Crystal record: Sc2AsSb (P63/mmc)

The starting structure is a calculated one from the Alexandria database (agm002238411).

How was it computed?
The geometry is from r2SCAN (VASP, 450 eV cutoff) under symmetry constraints. Single-point runs followed with RPA@r2SCAN (VASP). Values from PBEsol (VASP) and the machine-learned potential MACE-MPA-0 follow a separate relaxation.

Computing times, on virtual CPUs of a shared Intel Xeon server
Method | k-points | One run
r2SCAN (VASP) | 10×10×3 | 4.1 min on 1 CPU
PBEsol (VASP) | 10×10×3 | 98 s on 1 CPU
r2SCAN+SOC (VASP) | 10×10×3 | 8.3 min on 8 CPUs
TM (VASP) | 10×10×3 | 1.9 min on 4 CPUs
HSE06 (VASP) | 10×10×4 | 31 min on 16 CPUs
HSE03 (VASP) | 10×10×4 | 30 min on 16 CPUs
RPA@r2SCAN (VASP) | n/a | 3.2 h on 16 CPUs
MACE-MPA-0 | n/a | under 1 s on 1 CPU
One run is the wall time to compute the 8-atom cell from scratch, at fixed geometry with those k-points, plus any analysis of its bands, orbitals and charges, which differs between methods. HSE06 (VASP) takes its exact exchange from every second k-point along each axis. HSE03 (VASP) takes its exact exchange from every second k-point along each axis. The RPA's time for a cell covers about twenty starts of its program, on the primitive cell and several k-meshes, which count as one run.

The RPA's numerical error is about 5 meV per atom in a crystal with a clear gap and 15 in one without, or at times three times that, so it doesn't resolve smaller differences. The density of states is a broadened average over interpolated bands, and can be 20% or more from the value at the Fermi level itself.

Where are the atoms?
Hexagonal, P63/mmc (No. 194), with a = 4.001 Å, c = 13.338 Å
Sc 4f (2/3, 1/3, 0.1133)
As 2a (0, 0, 0)
Sb 2c (1/3, 2/3, 1/4)

What does the calculation predict?
Property | r2SCAN | PBEsol | RPA@r2SCAN | MACE-MPA-0
Formation energy (eV/atom) | −1.361 | −1.188 | −1.268 | −1.151
Volume per atom (Å³) | 23.11 | 22.25 | n/a | 22.99
Bulk modulus (GPa) | 80 | 82 | n/a | 72
Density of states at E_F (states/eV per atom) | 0.18 | 0.27 | n/a | n/a
Shear modulus (GPa) | 50 | 46 | n/a | 47
Debye temperature from elasticity (K) | 361 | 345 | n/a | 350
Highest phonon at Γ (cm⁻¹) | n/a | 268 | n/a | 260

It has no band gap in r2SCAN, and the states at the Fermi level are mainly Sc d. It has none in HSE06 or HSE03 either.

What is known of its stability?
At 0 K, PBEsol finds no imaginary vibration at the zone centre. In RPA@r2SCAN (VASP), at the r2SCAN geometry, another structure, of space group P4/mmm, lies 59 meV/atom higher.